Relaxed structures: Ge2Si

Films of Ge2Si were cut with (001) or (100) faces. Hydrogen caps every broken bond. Indices refer to the conventional cell of the ordered crystal (P2/m). On the cubic axes of the simpler crystal in which Si and Ge aren't told apart, (001) is of the type {111} and (100) is of the type {211}. The in-plane lattice was held at the bulk's, and all atoms relaxed.

Ge2Si (P2/m), relaxed in HSE06 (VASP):
{"group": "P2/m", "cell": {"a": 6.841, "b": 3.956, "c": 9.681, "beta": 90.04}, "sites": [["Ge", "2m", 0.0032, 0, 0.8732], ["Ge", "2m", 0.3297, 0, 0.5432], ["Ge", "2n", 0.1664, 0.5, 0.2136], ["Ge", "2n", 0.4966, 0.5, 0.8729], ["Si", "2m", 0.3333, 0, 0.7915], ["Si", "2n", 0.1635, 0.5, 0.4616]]}

Ge2Si (P2/m), relaxed in PBEsol (GPAW):
{"group": "P2/m", "cell": {"a": 6.846, "b": 3.965, "c": 9.692, "beta": 90.06}, "sites": [["Ge", "2m", 0.0032, 0, 0.8733], ["Ge", "2m", 0.3298, 0, 0.5431], ["Ge", "2n", 0.1663, 0.5, 0.2135], ["Ge", "2n", 0.4968, 0.5, 0.873], ["Si", "2m", 0.3335, 0, 0.7915], ["Si", "2n", 0.1633, 0.5, 0.4616]]}

Ge2Si (P2/m), relaxed in r2SCAN (VASP):
{"group": "P2/m", "cell": {"a": 6.836, "b": 3.956, "c": 9.673, "beta": 90.05}, "sites": [["Ge", "2m", 0.0033, 0, 0.8733], ["Ge", "2m", 0.3298, 0, 0.5432], ["Ge", "2n", 0.1665, 0.5, 0.2135], ["Ge", "2n", 0.4966, 0.5, 0.8729], ["Si", "2m", 0.3334, 0, 0.7915], ["Si", "2n", 0.1635, 0.5, 0.4614]]}

The (001) surface of Ge2Si (P2/m), 9.7 Å film, hydrogen-capped, relaxed in HSE06 (VASP):
16
Lattice="3.956 0 0 0 6.8411 0 0 0 23.3569" pbc="T T F"
H 0 0.005 6.56
H 1.978 3.412 6.57
Ge 1.978 3.441 8.109
Ge 0 6.816 8.099
Ge 1.978 1.134 8.907
Si 0 4.558 8.867
Si 1.978 1.112 11.301
Ge 0 4.582 11.265
Ge 0 2.249 12.092
Si 1.978 5.719 12.056
Ge 1.978 5.697 14.45
Si 0 2.273 14.49
Ge 1.978 3.39 15.248
Ge 0 0.015 15.257
H 1.978 3.419 16.787
H 0 6.827 16.797

The (001) surface of Ge2Si (P2/m), 9.7 Å film, hydrogen-capped, relaxed in PBEsol (GPAW):
16
Lattice="3.9647 0 0 0 6.8462 0 0 0 23.3569" pbc="T T F"
H 0 0.013 6.533
H 1.982 3.407 6.541
Ge 1.982 3.442 8.106
Ge 0 6.823 8.098
Ge 1.982 1.135 8.908
Si 0 4.56 8.863
Si 1.982 1.113 11.303
Ge 0 4.585 11.263
Ge 0 2.252 12.094
Si 1.982 5.723 12.054
Ge 1.982 5.701 14.449
Si 0 2.276 14.494
Ge 0 0.013 15.258
Ge 1.982 3.395 15.251
H 1.982 3.429 16.816
H 0 6.823 16.824

The (001) surface of Ge2Si (P2/m), 9.7 Å film, hydrogen-capped, relaxed in r2SCAN (VASP):
16
Lattice="3.9557 0 0 0 6.8363 0 0 0 23.3569" pbc="T T F"
H 0 0.012 6.567
H 1.978 3.404 6.574
Ge 1.978 3.439 8.114
Ge 0 6.813 8.107
Ge 1.978 1.135 8.913
Si 0 4.555 8.868
Si 1.978 1.113 11.302
Ge 0 4.578 11.263
Ge 0 2.248 12.093
Si 1.978 5.714 12.055
Ge 1.978 5.691 14.444
Si 0 2.271 14.489
Ge 0 0.013 15.25
Ge 1.978 3.388 15.243
H 1.978 3.422 16.783
H 0 6.814 16.789

The (100) surface of Ge2Si (P2/m), 10.3 Å film, hydrogen-capped, relaxed in HSE06 (VASP):
26
Lattice="3.956 0 0 0 9.6819 0 0 0 24.9008" pbc="T T F"
H 0 1.537 6.5
H 1.187 4.978 7.168
H 2.769 4.978 7.168
H 1.978 7.964 7.616
Si 0 2.032 7.909
Ge 0 4.415 7.923
Ge 1.978 1.236 9.006
Ge 1.978 8.468 9.072
Ge 0 5.267 10.213
Si 0 7.668 10.169
Ge 1.978 2.075 11.309
Si 1.978 4.475 11.338
Ge 0 8.462 12.427
Ge 0 1.234 12.474
Si 1.978 5.221 13.563
Ge 1.978 7.621 13.591
Si 0 2.029 14.732
Ge 0 4.429 14.688
Ge 1.978 1.228 15.829
Ge 1.978 8.46 15.894
Ge 0 5.281 16.978
Si 0 7.664 16.992
H 1.978 1.732 17.285
H 1.187 4.718 17.733
H 2.769 4.718 17.733
H 0 8.159 18.401

The (100) surface of Ge2Si (P2/m), 10.3 Å film, hydrogen-capped, relaxed in PBEsol (GPAW):
26
Lattice="3.9647 0 0 0 9.6916 0 0 0 24.9008" pbc="T T F"
H 0 1.524 6.489
H 1.225 4.985 7.165
H 2.74 4.985 7.165
H 1.982 7.952 7.594
Si 0 2.028 7.913
Ge 0 4.416 7.925
Ge 1.982 1.23 9.01
Ge 1.982 8.47 9.073
Ge 0 5.267 10.214
Si 0 7.671 10.169
Ge 1.982 2.072 11.31
Si 1.982 4.477 11.338
Ge 0 8.471 12.427
Ge 0 1.234 12.474
Si 1.982 5.229 13.563
Ge 1.982 7.634 13.591
Si 0 2.035 14.732
Ge 0 4.438 14.687
Ge 1.982 1.236 15.827
Ge 1.982 8.476 15.891
Ge 0 5.289 16.976
Si 0 7.678 16.988
H 1.982 1.754 17.307
H 1.225 4.721 17.736
H 2.74 4.721 17.736
H 0 8.182 18.412

The (100) surface of Ge2Si (P2/m), 10.3 Å film, hydrogen-capped, relaxed in r2SCAN (VASP):
26
Lattice="3.9557 0 0 0 9.6737 0 0 0 24.9008" pbc="T T F"
H 0 1.527 6.51
H 1.188 4.967 7.178
H 2.767 4.967 7.178
H 1.978 7.951 7.621
Si 0 2.023 7.918
Ge 0 4.404 7.934
Ge 1.978 1.229 9.012
Ge 1.978 8.455 9.078
Ge 0 5.259 10.216
Si 0 7.656 10.17
Ge 1.978 2.068 11.311
Si 1.978 4.468 11.339
Ge 0 8.455 12.425
Ge 0 1.233 12.476
Si 1.978 5.22 13.562
Ge 1.978 7.62 13.59
Si 0 2.032 14.731
Ge 0 4.429 14.685
Ge 1.978 1.233 15.822
Ge 1.978 8.459 15.889
Ge 0 5.284 16.967
Si 0 7.664 16.983
H 1.978 1.737 17.28
H 1.188 4.72 17.722
H 2.767 4.72 17.722
H 0 8.161 18.391
